Relaxed structures: MoSSe

Hydrostatic pressure was applied to MoSSe. The atoms and the lattice relaxed at each pressure.

MoSSe (R3m), at 1 GPa, relaxed in PBE+D3(BJ) (GPAW):
{"group": "R3m", "cell": {"a": 3.206, "c": 18.131}, "sites": [["Mo", "3a", 0, 0, 0.9964], ["S", "3a", 0, 0, 0.2455], ["Se", "3a", 0, 0, 0.4241]]}

MoSSe (R3m), at 2 GPa, relaxed in PBE+D3(BJ) (GPAW):
{"group": "R3m", "cell": {"a": 3.198, "c": 17.944}, "sites": [["Mo", "3a", 0, 0, 0.9963], ["S", "3a", 0, 0, 0.2446], ["Se", "3a", 0, 0, 0.425]]}

MoSSe (R3m), at 3 GPa, relaxed in PBE+D3(BJ) (GPAW):
{"group": "R3m", "cell": {"a": 3.189, "c": 17.789}, "sites": [["Mo", "3a", 0, 0, 0.9963], ["S", "3a", 0, 0, 0.2438], ["Se", "3a", 0, 0, 0.4259]]}

MoSSe (R3m), at 4 GPa, relaxed in PBE+D3(BJ) (GPAW):
{"group": "R3m", "cell": {"a": 3.182, "c": 17.656}, "sites": [["Mo", "3a", 0, 0, 0.9963], ["S", "3a", 0, 0, 0.2432], ["Se", "3a", 0, 0, 0.4266]]}
